MgZnGe2O6 (Pmc21)

The starting structure is that of MgSiO3 (Pnma), with half of the Mg replaced by Zn and Si replaced by Ge in one ordered arrangement.

Method
PBE: plane-wave DFT (VASP), gave the structure
HSE06@PBE: hybrid DFT (GPAW), at the PBE geometry
SevenNet-l3i5+D3(BJ): machine-learned potential, relaxed for itself

Computing times, on virtual CPUs of a shared server
Method | k-points | One run
PBE (VASP) | 3×4×4 | not given
r2SCAN (VASP) | 3×4×4 | not given
HSE06@PBE (GPAW) | 2×2×2 | 3.8 min on 4 CPUs
SevenNet-l3i5+D3(BJ) | n/a | 2.3 s on 1 CPU
One run is the wall time to compute the 20-atom cell from scratch, at fixed geometry with those k-points, plus any analysis of its bands, orbitals and charges, which differs between methods.

Properties
Band gap (eV): PBE gives 2.22, HSE06@PBE gives 3.83
Formation energy (eV/atom): PBE gives −1.748, SevenNet-l3i5+D3(BJ) gives −1.848
Volume per atom (Å³): PBE gives 9.64, SevenNet-l3i5+D3(BJ) gives 9.45
Bulk modulus (GPa): SevenNet-l3i5+D3(BJ) gives 203
Harmonic-mean electron mass (m_e): PBE gives 0.269

In PBE the gap is indirect; the valence edge is mainly O p; the conduction edge is mainly Ge s and O s.

Stability
At 0 K, SevenNet-l3i5+D3(BJ) finds no imaginary vibration in a supercell of 80 atoms.

Structure
data_MgZnGe2O6
_symmetry_space_group_name_H-M 'Pmc21'
_symmetry_Int_Tables_number 26
_cell_length_a 7.397
_cell_length_b 5.055
_cell_length_c 5.155
_cell_angle_alpha 90
_cell_angle_beta 90
_cell_angle_gamma 90
loop_
_atom_site_label
_atom_site_fract_x
_atom_site_fract_y
_atom_site_fract_z
O1 0.318 0.058 0.7002
O2 0.1942 0.4263 0.3182
O3 0 0.1413 0.9344
O4 0.5 0.3746 0.0555
Mg1 0.5 0.2326 0.4426
Zn1 0 0.2467 0.5343
Ge1 0.2529 0.7469 0.4982

Mg has 8 O at 2.07 to 2.55 Å; Zn has 4 O at 2.03 to 2.13 Å; Ge has 6 O at 1.89 to 1.98 Å.